Relaxed structures: GaAl7As4Sb4

In GaAl7As4Sb4, one Sb atom in 12 (site 2 of 4) was replaced by S or Sn. All runs used one cell of 48 atoms, in which the atoms and the lattice relaxed.

S substituting for Sb (site 2 of 4) in GaAl7As4Sb4 (R3m), 1 in 12, relaxed in r2SCAN:
48
Lattice="6.2667 -3.6186 -0.0012 6.2662 3.6178 -0.0023 2.0812 1.2016 27.2447" pbc="T T T"
Al 4.175 -0.001 0.147
Al 8.354 -0.002 0.155
Al 6.265 3.617 0.155
As 6.264 -1.205 0.897
As 4.177 2.409 0.897
As 8.354 2.411 0.896
Al 6.267 -1.203 3.361
Al 4.181 2.41 3.361
Al 8.355 2.412 3.359
As 2.09 1.207 4.104
As 6.269 1.207 4.119
As 10.445 1.206 4.102
Al 2.086 1.204 6.559
Al 6.264 1.204 6.582
Al 10.441 1.204 6.557
Sb 4.167 -0.006 7.566
Sb 8.361 -0.007 7.566
Sb 12.53 0.008 7.564
Al 4.165 -0.007 10.223
Al 8.369 -0.008 10.222
Al 12.533 0.015 10.221
As 6.267 -1.171 10.958
As 4.208 2.394 10.958
As 8.325 2.394 10.954
Ga 6.262 -1.128 13.408
Ga 4.243 2.369 13.408
Ga 8.282 2.369 13.404
Sb 2.085 1.203 14.346
S 6.263 1.204 14.302
Sb 10.44 1.204 14.343
Al 6.261 1.202 16.707
Al 2.084 1.203 16.979
Al 10.439 1.203 16.977
Sb 4.224 0.026 17.863
Sb 8.299 0.026 17.86
Sb 6.261 3.556 17.86
Al 4.195 0.01 20.541
Al 8.32 0.01 20.538
Al 6.258 3.582 20.538
Sb 6.258 -1.232 21.521
Sb 10.418 -1.201 21.519
Sb 8.364 2.417 21.521
Al 6.259 -1.216 24.196
Al 10.432 -1.208 24.195
Al 8.352 2.41 24.196
As 2.081 1.202 24.935
As 6.258 1.201 24.92
As 10.437 1.201 24.932

S substituting for Sb (site 2 of 4) in GaAl7As4Sb4 (R3m), 1 in 12, relaxed in PBEsol:
48
Lattice="6.2533 -3.6083 0.0002 6.2551 3.6114 0.0005 2.0865 1.2047 27.1587" pbc="T T T"
Al 4.167 0 0.15
Al 8.338 0.001 0.163
Al 12.507 0.003 0.163
As 6.252 -1.199 0.892
As 4.171 2.404 0.892
As 8.339 2.408 0.892
Al 6.255 -1.196 3.353
Al 4.175 2.406 3.353
Al 8.34 2.409 3.353
As 2.087 1.206 4.084
As 6.258 1.207 4.108
As 10.427 1.207 4.085
Al 2.082 1.202 6.535
Al 10.421 1.204 6.536
Al 6.252 1.204 6.569
Sb 4.157 -0.006 7.548
Sb 8.348 -0.006 7.549
Sb 12.506 0.014 7.549
Al 4.157 -0.006 10.196
Al 8.361 -0.005 10.196
Al 12.513 0.026 10.196
As 6.259 -1.16 10.922
As 4.209 2.391 10.922
As 8.311 2.392 10.921
Ga 6.252 -1.114 13.364
Ga 4.245 2.362 13.364
Ga 8.264 2.365 13.364
S 6.255 1.205 14.235
Sb 8.337 -2.404 14.304
Sb 10.424 1.205 14.304
Al 6.255 1.205 16.639
Al 2.086 1.204 16.933
Al 10.425 1.206 16.933
Sb 4.228 0.035 17.806
Sb 8.282 0.036 17.806
Sb 6.256 3.545 17.806
Al 4.2 0.018 20.476
Al 8.306 0.02 20.476
Al 6.254 3.574 20.476
Sb 6.253 -1.228 21.458
Sb 10.4 -1.188 21.458
Sb 8.361 2.421 21.459
Al 6.256 -1.207 24.127
Al 10.42 -1.197 24.127
Al 8.347 2.413 24.129
As 6.256 1.206 24.837
As 2.088 1.206 24.855
As 10.427 1.207 24.855

Sn substituting for Sb (site 2 of 4) in GaAl7As4Sb4 (R3m), 1 in 12, relaxed in r2SCAN:
48
Lattice="6.2657 -3.6176 0.0001 6.2656 3.6175 0.0002 2.0891 1.2062 27.5458" pbc="T T T"
Al 4.177 0 0.162
Al 8.354 0 0.159
Al 6.266 3.617 0.159
As 6.266 -1.206 0.914
As 10.443 -1.205 0.914
As 8.354 2.412 0.914
Al 6.266 -1.207 3.38
Al 10.442 -1.205 3.38
Al 8.354 2.412 3.38
As 2.089 1.206 4.132
As 6.265 1.206 4.128
As 10.443 1.206 4.132
Al 2.088 1.206 6.597
Al 6.265 1.206 6.59
Al 10.443 1.206 6.597
Sb 4.179 0.001 7.591
Sb 8.352 0.001 7.591
Sb 6.265 3.615 7.591
Al 4.182 0.003 10.257
Al 8.349 0.003 10.257
Al 6.266 3.611 10.257
As 6.266 -1.215 11.003
As 10.435 -1.201 11.003
As 8.362 2.416 11.003
Ga 6.266 -1.157 13.46
Ga 4.22 2.387 13.46
Ga 8.312 2.387 13.46
Sb 2.089 1.206 14.47
Sn 6.266 1.206 14.548
Sb 10.443 1.206 14.47
Al 2.089 1.206 17.154
Al 6.266 1.206 17.183
Al 10.444 1.206 17.155
Sb 4.172 -0.003 18.172
Sb 8.361 -0.003 18.172
Sb 12.532 0.007 18.172
Al 4.169 -0.005 20.832
Al 8.364 -0.005 20.832
Al 12.532 0.011 20.832
Sb 6.266 -1.198 21.825
Sb 4.184 2.408 21.825
Sb 8.349 2.408 21.825
Al 6.266 -1.204 24.488
Al 4.179 2.411 24.488
Al 8.353 2.411 24.488
As 2.089 1.206 25.238
As 6.266 1.206 25.243
As 10.443 1.206 25.239

Sn substituting for Sb (site 2 of 4) in GaAl7As4Sb4 (R3m), 1 in 12, relaxed in PBEsol:
48
Lattice="6.2506 -3.6089 0.0001 6.2505 3.6087 0.0003 2.0844 1.2034 27.4917" pbc="T T T"
Al 4.167 0 0.164
Al 8.334 0 0.16
Al 6.25 3.609 0.16
As 6.251 -1.204 0.91
As 10.417 -1.202 0.91
As 8.334 2.406 0.91
Al 6.251 -1.204 3.374
Al 10.417 -1.202 3.374
Al 8.334 2.406 3.375
As 2.083 1.203 4.121
As 6.25 1.203 4.115
As 10.417 1.203 4.121
Al 2.083 1.203 6.583
Al 6.25 1.203 6.576
Al 10.417 1.203 6.584
Sb 4.169 0.001 7.58
Sb 8.331 0.001 7.58
Sb 6.25 3.606 7.58
Al 4.173 0.004 10.239
Al 8.328 0.004 10.239
Al 6.25 3.601 10.239
As 6.251 -1.214 10.982
As 10.408 -1.198 10.983
As 8.343 2.411 10.983
Ga 6.251 -1.151 13.435
Ga 4.212 2.381 13.435
Ga 8.29 2.38 13.435
Sb 2.084 1.203 14.439
Sb 10.418 1.203 14.439
Sn 6.251 1.203 14.524
Al 2.085 1.204 17.113
Al 10.419 1.204 17.114
Al 6.252 1.204 17.151
Sb 4.161 -0.004 18.138
Sb 8.343 -0.004 18.139
Sb 12.502 0.01 18.139
Al 4.158 -0.005 20.789
Al 8.346 -0.005 20.79
Al 12.502 0.013 20.79
Sb 6.252 -1.193 21.785
Sb 4.176 2.402 21.785
Sb 8.328 2.402 21.785
Al 6.252 -1.2 24.441
Al 4.17 2.405 24.441
Al 8.333 2.405 24.441
As 2.085 1.203 25.186
As 6.252 1.204 25.193
As 10.419 1.204 25.186
